Relaxed structures: Hf3ZrS8

In a sheet of Hf3ZrS8, one S atom in 24 (next to 2 Hf and 1 Zr) was replaced by Se or Te. All runs used one cell of 36 atoms, in which the atoms and the in-plane lattice relaxed.

A sheet of Hf3ZrS8, relaxed in HSE06 (VASP):
36
Lattice="0 12.6067 0 -10.9177 -6.3033 0 0 0 15.9064" pbc="T T F"
S -7.278 -4.202 6.525
S -9.083 -1.042 6.52
S -5.474 -1.042 6.52
S -1.805 -1.042 6.52
S -7.278 2.084 6.52
S -3.639 2.101 6.525
S 0 2.084 6.52
S -9.113 5.261 6.52
S -5.444 5.261 6.52
S -1.835 5.261 6.52
S -3.639 8.387 6.52
S 0 8.404 6.525
Hf -9.098 -5.253 7.953
Hf -7.278 -2.101 7.953
Zr -3.639 -2.101 7.953
Hf -9.098 1.051 7.953
Hf -5.459 1.051 7.953
Hf -1.82 1.051 7.953
Zr -7.278 4.202 7.953
Hf -3.639 4.202 7.953
Zr 0 4.202 7.953
Hf -5.459 7.354 7.953
Hf -1.82 7.354 7.953
Hf 0 10.506 7.953
S -9.083 -3.16 9.387
S -5.474 -3.16 9.387
S -7.278 0 9.382
S -3.639 0.017 9.387
S 0 0 9.382
S -9.113 3.143 9.387
S -5.444 3.143 9.387
S -1.835 3.143 9.387
S -7.278 6.321 9.387
S -3.639 6.303 9.382
S 0 6.321 9.387
S -1.805 9.446 9.387

A sheet of Hf3ZrS8, relaxed in PBEsol (GPAW):
36
Lattice="0 12.4921 0 -10.8185 -6.2461 0 0 0 15.9064" pbc="T T F"
S -7.212 -4.164 6.505
S -9.005 -1.035 6.503
S -5.42 -1.035 6.503
S -1.792 -1.035 6.503
S -7.212 2.07 6.503
S -3.606 2.082 6.505
S 0 2.07 6.503
S -9.026 5.211 6.503
S -5.398 5.211 6.503
S -1.814 5.211 6.503
S -3.606 8.316 6.503
S 0 8.328 6.505
Hf -9.015 -5.205 7.953
Hf -7.212 -2.082 7.953
Zr -3.606 -2.082 7.953
Hf -9.015 1.041 7.953
Hf -5.409 1.041 7.953
Hf -1.803 1.041 7.953
Zr -7.212 4.164 7.953
Hf -3.606 4.164 7.953
Zr 0 4.164 7.953
Hf -5.409 7.287 7.953
Hf -1.803 7.287 7.953
Hf 0 10.41 7.953
S -9.005 -3.129 9.403
S -5.42 -3.129 9.403
S -7.212 0 9.401
S -3.606 0.012 9.403
S 0 0 9.401
S -9.026 3.117 9.403
S -5.398 3.117 9.403
S -1.814 3.117 9.403
S -3.606 6.246 9.401
S -7.212 6.259 9.403
S 0 6.259 9.403
S -1.792 9.363 9.403

A sheet of Hf3ZrS8, relaxed in r2SCAN (VASP):
36
Lattice="0 12.6495 0 -10.9548 -6.3247 0 0 0 15.9064" pbc="T T F"
S -7.303 -4.217 6.527
S -9.111 -1.044 6.52
S -5.495 -1.044 6.52
S -1.808 -1.044 6.52
S -7.303 2.088 6.52
S -3.652 2.108 6.527
S 0 2.088 6.52
S -9.147 5.281 6.52
S -5.46 5.281 6.52
S -1.843 5.281 6.52
S -3.652 8.413 6.52
S 0 8.433 6.527
Hf -9.129 -5.271 7.953
Hf -7.303 -2.108 7.953
Zr -3.652 -2.108 7.953
Hf -9.129 1.054 7.953
Hf -5.477 1.054 7.953
Hf -1.826 1.054 7.953
Zr -7.303 4.217 7.953
Hf -3.652 4.217 7.953
Zr 0 4.216 7.953
Hf -5.477 7.379 7.953
Hf -1.826 7.379 7.953
Hf 0 10.541 7.953
S -9.111 -3.173 9.386
S -5.495 -3.173 9.386
S -7.303 0 9.38
S -3.652 0.02 9.386
S 0 0 9.38
S -9.147 3.152 9.386
S -5.46 3.152 9.386
S -1.843 3.152 9.386
S -7.303 6.345 9.386
S -3.652 6.325 9.38
S 0 6.345 9.386
S -1.808 9.477 9.386

A sheet of Hf3ZrS8, relaxed in N12-SX (VASP):
36
Lattice="0 12.6016 0 -10.9133 -6.3008 0 0 0 15.9064" pbc="T T F"
S -7.276 -4.201 6.518
S -9.083 -1.043 6.514
S -5.468 -1.043 6.514
S -1.807 -1.043 6.514
S -7.276 2.087 6.514
S -3.638 2.1 6.518
S 0 2.087 6.514
S -9.106 5.257 6.514
S -5.445 5.257 6.514
S -1.831 5.257 6.514
S -3.638 8.388 6.514
S 0 8.401 6.518
Hf -9.094 -5.251 7.953
Hf -7.276 -2.1 7.953
Zr -3.638 -2.1 7.953
Hf -9.094 1.05 7.953
Hf -5.457 1.05 7.953
Hf -1.819 1.05 7.953
Zr -7.276 4.201 7.953
Hf -3.638 4.201 7.953
Zr 0 4.201 7.953
Hf -5.457 7.351 7.953
Hf -1.819 7.351 7.953
Hf 0 10.501 7.953
S -9.083 -3.157 9.392
S -5.468 -3.157 9.392
S -7.276 0 9.388
S -3.638 0.013 9.392
S 0 0 9.388
S -9.106 3.144 9.392
S -5.445 3.144 9.392
S -1.831 3.144 9.392
S -7.276 6.314 9.392
S -3.638 6.301 9.388
S 0 6.314 9.392
S -1.807 9.444 9.392

Se substituting for S (next to 2 Hf and 1 Zr) in a sheet of Hf3ZrS8, 1 in 24, relaxed in HSE06 (VASP):
36
Lattice="0 12.6225 0 -10.9323 -6.3113 0 0 0 15.9064" pbc="T T F"
S -9.094 -1.048 6.51
S -5.483 -1.048 6.51
S -10.93 2.107 6.515
S -7.288 2.082 6.515
S -3.647 2.107 6.515
S -0.002 2.087 6.515
S -9.114 5.277 6.535
S -5.463 5.277 6.535
S -1.841 5.269 6.51
S -7.288 8.399 6.543
S -3.642 8.398 6.515
S -1.803 11.58 6.51
Hf -7.288 -2.103 7.949
Zr -3.642 -2.099 7.94
Hf -9.111 1.049 7.942
Hf -5.465 1.049 7.942
Hf -1.827 1.052 7.942
Hf -3.644 4.207 7.95
Zr -0.002 4.212 7.94
Hf -1.817 7.364 7.942
Hf 0 10.518 7.95
Hf -9.129 -5.249 7.958
Zr -7.288 4.191 7.954
Hf -5.447 7.373 7.958
S -9.103 -3.149 9.381
S -5.474 -3.149 9.381
S -7.288 0 9.37
S -3.644 0.017 9.374
S -0.017 -0.001 9.376
S -9.134 3.134 9.379
S -5.442 3.134 9.379
S -1.837 3.147 9.375
S -3.627 6.31 9.376
S 0 6.328 9.374
S -1.808 9.458 9.375
Se -7.288 6.323 9.583

Se substituting for S (next to 2 Hf and 1 Zr) in a sheet of Hf3ZrS8, 1 in 24, relaxed in PBEsol (GPAW):
36
Lattice="0 12.5063 0 -10.832 -6.2532 0 0 0 15.9064" pbc="T T F"
S -9.015 -1.04 6.495
S -5.428 -1.04 6.495
S -1.791 -1.035 6.495
S -10.83 2.087 6.497
S -7.221 2.065 6.498
S -3.613 2.087 6.497
S -0.003 2.073 6.5
S -9.028 5.226 6.515
S -5.415 5.226 6.515
S -1.82 5.218 6.495
S -7.221 8.324 6.52
S -3.608 8.326 6.5
Hf -7.221 -2.083 7.949
Zr -3.609 -2.081 7.943
Hf -9.028 1.04 7.944
Hf -5.415 1.04 7.944
Hf -1.809 1.042 7.944
Zr -7.221 4.153 7.946
Hf -3.61 4.168 7.95
Zr -0.002 4.172 7.943
Hf -1.801 7.295 7.944
Hf -0.001 10.421 7.95
Hf -9.044 -5.201 7.954
Hf -5.399 7.305 7.954
S -9.021 -3.119 9.397
S -5.422 -3.119 9.397
S -7.221 0.001 9.391
S -3.611 0.012 9.393
S -0.014 -0.002 9.395
S -9.045 3.111 9.395
S -5.398 3.111 9.395
S -1.816 3.12 9.393
S -3.596 6.251 9.395
S 0 6.265 9.393
S -1.795 9.373 9.393
Se -7.221 6.261 9.594

Se substituting for S (next to 2 Hf and 1 Zr) in a sheet of Hf3ZrS8, 1 in 24, relaxed in r2SCAN (VASP):
36
Lattice="0 12.6655 0 -10.9703 -6.3328 0 0 0 15.9064" pbc="T T F"
S -9.123 -1.05 6.511
S -5.504 -1.05 6.511
S -10.968 2.114 6.517
S -7.314 2.086 6.515
S -3.659 2.114 6.517
S -0.002 2.091 6.517
S -9.149 5.297 6.535
S -5.478 5.297 6.535
S -1.85 5.288 6.511
S -7.314 8.428 6.546
S -3.655 8.424 6.517
S -1.807 11.621 6.511
Hf -7.314 -2.11 7.949
Zr -3.654 -2.106 7.942
Hf -9.143 1.053 7.941
Hf -5.484 1.053 7.941
Hf -1.833 1.056 7.942
Hf -3.656 4.221 7.949
Zr -0.002 4.226 7.942
Hf -1.824 7.388 7.942
Hf -0.001 10.553 7.949
Hf -9.162 -5.267 7.958
Zr -7.314 4.206 7.952
Hf -5.465 7.399 7.958
S -9.131 -3.161 9.381
S -5.496 -3.161 9.381
S -7.314 0.001 9.368
S -3.657 0.02 9.374
S -0.018 -0.001 9.374
S -9.169 3.143 9.378
S -5.458 3.143 9.378
S -1.846 3.156 9.374
S -3.639 6.331 9.374
S 0.001 6.353 9.374
S -1.811 9.489 9.374
Se -7.314 6.346 9.582

Se substituting for S (next to 2 Hf and 1 Zr) in a sheet of Hf3ZrS8, 1 in 24, relaxed in N12-SX (VASP):
36
Lattice="0 12.6161 0 -10.9266 -6.3081 0 0 0 15.9064" pbc="T T F"
S -9.092 -1.049 6.505
S -5.477 -1.049 6.505
S -10.924 2.106 6.509
S -7.284 2.084 6.508
S -3.645 2.106 6.509
S -0.003 2.09 6.509
S -9.107 5.271 6.527
S -5.462 5.271 6.527
S -1.837 5.264 6.505
S -7.284 8.397 6.533
S -3.639 8.398 6.509
S -1.805 11.572 6.505
Zr -3.64 -2.098 7.941
Hf -9.106 1.049 7.942
Hf -5.463 1.049 7.942
Hf -1.825 1.052 7.942
Zr -0.002 4.21 7.941
Hf -1.817 7.36 7.942
Hf -9.123 -5.247 7.955
Hf -7.284 -2.103 7.95
Zr -7.284 4.191 7.951
Hf -3.642 4.205 7.95
Hf -5.446 7.369 7.955
Hf 0 10.513 7.95
S -9.101 -3.147 9.386
S -5.468 -3.147 9.386
S -7.284 0.001 9.378
S -3.643 0.013 9.381
S -0.016 -0.001 9.383
S -9.125 3.135 9.385
S -5.444 3.135 9.385
S -1.832 3.147 9.381
S -3.627 6.307 9.383
S 0 6.321 9.381
S -1.81 9.455 9.381
Se -7.284 6.317 9.595

Te substituting for S (next to 2 Hf and 1 Zr) in a sheet of Hf3ZrS8, 1 in 24, relaxed in HSE06 (VASP):
36
Lattice="0 12.6467 0 -10.9568 -6.3234 0 0 0 15.9064" pbc="T T F"
S -9.111 -1.056 6.493
S -5.498 -1.056 6.493
S -10.95 2.116 6.499
S -7.305 2.083 6.509
S -3.659 2.116 6.499
S -0.004 2.09 6.508
S -1.852 5.28 6.493
S -3.648 8.413 6.508
S -1.8 11.603 6.493
S -9.116 5.298 6.563
S -5.493 5.298 6.563
S -7.305 8.392 6.574
Hf -7.305 -2.105 7.943
Zr -3.648 -2.097 7.917
Hf -9.133 1.048 7.922
Hf -5.476 1.048 7.922
Hf -1.838 1.054 7.922
Hf -3.649 4.213 7.944
Zr -0.005 4.227 7.917
Hf -1.814 7.378 7.922
Hf -0.003 10.536 7.944
Hf -9.177 -5.244 7.965
Zr -7.305 4.177 7.962
Hf -5.432 7.402 7.965
S -9.134 -3.13 9.37
S -5.475 -3.13 9.37
S -7.305 0.002 9.352
S -3.653 0.015 9.353
S -0.046 -0.004 9.367
S -9.173 3.119 9.37
S -5.436 3.119 9.37
S -1.838 3.152 9.355
S -3.606 6.319 9.367
S 0.001 6.338 9.353
S -1.814 9.475 9.355
Te -7.305 6.329 9.894

Te substituting for S (next to 2 Hf and 1 Zr) in a sheet of Hf3ZrS8, 1 in 24, relaxed in PBEsol (GPAW):
36
Lattice="0 12.5271 0 -10.8533 -6.2636 0 0 0 15.9064" pbc="T T F"
S -9.031 -1.046 6.481
S -5.44 -1.046 6.481
S -10.847 2.093 6.483
S -7.236 2.062 6.493
S -3.624 2.093 6.483
S -0.008 2.078 6.493
S -9.031 5.245 6.535
S -5.44 5.245 6.535
S -1.827 5.228 6.481
S -7.236 8.318 6.543
S -3.61 8.341 6.493
S -1.79 11.491 6.481
Hf -7.236 -2.082 7.942
Zr -3.616 -2.079 7.925
Hf -9.048 1.04 7.929
Hf -5.423 1.04 7.929
Hf -1.819 1.042 7.928
Zr -7.236 4.138 7.941
Hf -3.612 4.171 7.945
Zr -0.002 4.185 7.925
Hf -1.799 7.306 7.928
Hf -0.005 10.435 7.945
Hf -9.088 -5.196 7.951
Hf -5.384 7.331 7.951
S -9.045 -3.104 9.387
S -5.426 -3.104 9.387
S -7.236 0.002 9.376
S -3.618 0.011 9.378
S -0.036 -0.006 9.386
S -9.078 3.101 9.385
S -5.393 3.101 9.385
S -1.817 3.124 9.377
S -3.581 6.257 9.386
S 0 6.275 9.378
S -1.801 9.388 9.377
Te -7.236 6.266 9.888

Te substituting for S (next to 2 Hf and 1 Zr) in a sheet of Hf3ZrS8, 1 in 24, relaxed in r2SCAN (VASP):
36
Lattice="0 12.6903 0 -10.9959 -6.3451 0 0 0 15.9064" pbc="T T F"
S -9.141 -1.058 6.493
S -5.521 -1.058 6.493
S -10.989 2.123 6.499
S -7.331 2.088 6.51
S -3.672 2.123 6.499
S -0.005 2.094 6.509
S -1.861 5.299 6.493
S -3.661 8.439 6.509
S -1.804 11.644 6.493
S -9.151 5.319 6.566
S -5.51 5.319 6.566
S -7.331 8.42 6.58
Hf -7.331 -2.111 7.943
Zr -3.661 -2.104 7.917
Hf -9.165 1.052 7.921
Hf -5.496 1.052 7.921
Hf -1.845 1.057 7.921
Hf -3.661 4.226 7.944
Zr -0.004 4.241 7.917
Hf -1.82 7.403 7.921
Hf -0.004 10.571 7.944
Hf -9.212 -5.262 7.966
Zr -7.331 4.193 7.964
Hf -5.449 7.428 7.966
S -7.331 0.002 9.349
S -9.164 -3.141 9.37
S -5.498 -3.141 9.37
S -3.666 0.018 9.351
S -0.048 -0.005 9.364
S -9.21 3.127 9.369
S -5.451 3.127 9.369
S -1.847 3.161 9.353
S -3.618 6.341 9.364
S 0.001 6.364 9.351
S -1.818 9.506 9.353
Te -7.331 6.352 9.901

Te substituting for S (next to 2 Hf and 1 Zr) in a sheet of Hf3ZrS8, 1 in 24, relaxed in N12-SX (VASP):
36
Lattice="0 12.6377 0 -10.9486 -6.3189 0 0 0 15.9064" pbc="T T F"
S -9.108 -1.057 6.489
S -5.491 -1.058 6.489
S -10.941 2.115 6.493
S -7.299 2.084 6.501
S -3.657 2.115 6.493
S -0.006 2.093 6.501
S -1.847 5.273 6.489
S -3.644 8.412 6.501
S -1.802 11.592 6.489
S -9.109 5.29 6.551
S -5.489 5.29 6.551
S -7.299 8.39 6.559
Hf -7.299 -2.105 7.944
Zr -3.645 -2.094 7.919
Hf -9.125 1.047 7.923
Hf -5.473 1.047 7.923
Hf -1.836 1.055 7.923
Hf -3.648 4.21 7.946
Zr -0.005 4.224 7.919
Hf -1.814 7.374 7.923
Hf -0.002 10.529 7.946
Hf -9.168 -5.242 7.959
Zr -7.299 4.178 7.957
Hf -5.43 7.396 7.959
S -9.129 -3.13 9.376
S -5.469 -3.13 9.376
S -7.299 0.002 9.36
S -3.65 0.011 9.361
S -0.042 -0.003 9.374
S -9.159 3.121 9.376
S -5.439 3.121 9.376
S -1.833 3.151 9.363
S -3.608 6.316 9.374
S 0.001 6.33 9.361
S -1.817 9.47 9.363
Te -7.299 6.321 9.909
